Relaxed structures: In2GaP3

In In2GaP3, a fraction x of the P atoms was replaced by As. Every composition used one cell of 12 atoms with 6 of these sites, and the atoms and the lattice relaxed.

In2GaP3 (Cm), relaxed in r2SCAN (VASP):
{"group": "Cm", "cell": {"a": 7.052, "b": 12.194, "c": 4.056, "beta": 125.11}, "sites": [["Ga", "2a", 0.0016, 0, 0.0023], ["In", "4b", 0.0002, 0.336, 0.9999], ["P", "2a", 0.2761, 0.5, 0.2766], ["P", "4b", 0.2359, 0.1587, 0.2356]]}

In2GaP3 (started in Cm), relaxed in PBEsol (VASP) (doubtful: it relaxed to a cell whose proportions differ from the given one's by over 8%):
{"group": "Imm2", "cell": {"a": 4.041, "b": 12.146, "c": 5.746}, "sites": [["Ga", "2b", 0, 0.5, 0.0011], ["In", "4d", 0, 0.164, 0.0003], ["P", "2a", 0, 0, 0.2759], ["P", "4d", 0, 0.3412, 0.236]]}

In2GaP3 (started in Cm), relaxed in LDA (CP2K):
{"group": "Imm2", "cell": {"a": 4.014, "b": 12.07, "c": 5.71}, "sites": [["Ga", "2a", 0, 0, 0.001], ["In", "4d", 0, 0.3359, 0.0005], ["P", "2b", 0, 0.5, 0.2759], ["P", "4d", 0, 0.1588, 0.2361]]}

In4Ga2AsP5 (Cm), relaxed in PBEsol (VASP) (doubtful: it relaxed to a cell whose proportions differ from the given one's by over 8%):
{"group": "Cm", "cell": {"a": 7.071, "b": 12.209, "c": 7.071, "beta": 109.68}, "sites": [["As", "2a", 0.362, 0, 0.1378], ["Ga", "2a", 0.0029, 0.5, 0.5094], ["Ga", "2a", 0.4907, 0.5, 0.9971], ["In", "4b", 0.0003, 0.1638, 0.4994], ["In", "4b", 0.0024, 0.3318, 0.9978], ["P", "2a", 0.3625, 0.5, 0.6377], ["P", "4b", 0.3815, 0.3416, 0.1187], ["P", "4b", 0.3818, 0.16, 0.6181]]}

In4Ga2AsP5 (Cm), relaxed in LDA (CP2K):
{"group": "Cm", "cell": {"a": 7.024, "b": 12.131, "c": 7.025, "beta": 109.7}, "sites": [["As", "2a", 0.3621, 0, 0.1377], ["Ga", "2a", 0.0028, 0.5, 0.509], ["Ga", "2a", 0.4909, 0.5, 0.9969], ["In", "4b", 0.0002, 0.1639, 0.4996], ["In", "4b", 0.0024, 0.3318, 0.998], ["P", "2a", 0.3624, 0.5, 0.6376], ["P", "4b", 0.3815, 0.3417, 0.1187], ["P", "4b", 0.3818, 0.1599, 0.6182]]}

In4Ga2As3P3 (P1), relaxed in PBEsol (VASP) (doubtful: it relaxed to a cell whose proportions differ from the given one's by over 8%):
12
Lattice="-2.9211 2.0541 -6.1934 2.9291 -2.0544 -6.1973 -5.8507 -4.1092 0.0037" pbc="T T T"
As -4.462 -4.11 -10.417
In -2.911 -2.014 -10.411
In -5.806 -4.106 -8.167
As -1.544 -2.058 -8.157
P -4.231 -4.107 -6.172
Ga 2.874 -2.052 -6.196
P -4.235 -0.002 -6.2
Ga -2.943 -2.056 -6.139
P -1.542 -2.056 -4.234
In 0.004 -0.044 -4.213
As -4.475 -4.105 -1.975
In -2.86 -2.058 -2.043

In4Ga2As3P3 (P1), relaxed in LDA (CP2K):
12
Lattice="-2.9018 2.04 -6.1506 2.9096 -2.0402 -6.1543 -5.8121 -4.0812 0.0036" pbc="T T T"
As -4.432 -4.081 -10.346
In -2.892 -2 -10.337
In -5.768 -4.078 -8.112
As -1.533 -2.043 -8.1
Ga 2.855 -2.038 -6.153
P -4.208 -0.002 -6.157
P -4.204 -4.079 -6.13
Ga -2.925 -2.043 -6.098
P -1.531 -2.041 -4.205
In 0.004 -0.042 -4.182
As -4.444 -4.077 -1.961
In -2.843 -2.043 -2.029

In4Ga2As5P (Cm), relaxed in r2SCAN (VASP):
{"group": "Cm", "cell": {"a": 7.26, "b": 12.575, "c": 7.26, "beta": 109.78}, "sites": [["As", "2a", 0.138, 0.5, 0.8621], ["As", "4b", 0.1178, 0.3403, 0.3823], ["As", "4b", 0.1183, 0.1582, 0.8817], ["Ga", "2a", 0.0045, 0, 0.0079], ["Ga", "2a", 0.4919, 0, 0.4954], ["In", "4b", 0.0006, 0.3358, 0.9993], ["In", "4b", 0.0025, 0.1601, 0.4978], ["P", "2a", 0.1372, 0, 0.3624]]}

In4Ga2As5P (Cm), relaxed in PBEsol (VASP) (doubtful: it relaxed to a cell whose proportions differ from the given one's by over 8%):
{"group": "Cm", "cell": {"a": 7.242, "b": 12.545, "c": 7.244, "beta": 109.84}, "sites": [["As", "2a", 0.1381, 0.5, 0.8623], ["As", "4b", 0.1179, 0.3401, 0.3823], ["As", "4b", 0.118, 0.1583, 0.8816], ["Ga", "2a", 0.0046, 0, 0.0087], ["Ga", "2a", 0.4918, 0, 0.4957], ["In", "4b", 0.0005, 0.3358, 0.999], ["In", "4b", 0.0027, 0.1598, 0.4975], ["P", "2a", 0.1373, 0, 0.3626]]}

In4Ga2As5P (Cm), relaxed in LDA (CP2K):
{"group": "Cm", "cell": {"a": 7.192, "b": 12.456, "c": 7.193, "beta": 109.84}, "sites": [["As", "2a", 0.362, 0, 0.1378], ["As", "4b", 0.3818, 0.3418, 0.1184], ["As", "4b", 0.3821, 0.1598, 0.6178], ["Ga", "2a", 0.0083, 0.5, 0.5043], ["Ga", "2a", 0.4957, 0.5, 0.9915], ["In", "4b", 0.4974, 0.34, 0.5024], ["In", "4b", 0.4993, 0.1642, 0.001], ["P", "2a", 0.3628, 0.5, 0.6373]]}

In2GaAs3 (Cm), relaxed in r2SCAN (VASP):
{"group": "Cm", "cell": {"a": 7.308, "b": 12.636, "c": 4.206, "beta": 125.13}, "sites": [["As", "2a", 0.2252, 0, 0.7254], ["As", "4b", 0.2632, 0.3408, 0.7631], ["Ga", "2a", 0.4985, 0.5, 0.999], ["In", "4b", 0.4999, 0.1641, 0.9997]]}

In2GaAs3 (Cm), relaxed in LDA (CP2K):
{"group": "Cm", "cell": {"a": 7.239, "b": 12.519, "c": 4.164, "beta": 125.1}, "sites": [["As", "2a", 0.2256, 0, 0.7255], ["As", "4b", 0.2632, 0.3406, 0.7631], ["Ga", "2a", 0.499, 0.5, 0.9989], ["In", "4b", 0.4996, 0.1641, 0.9997]]}
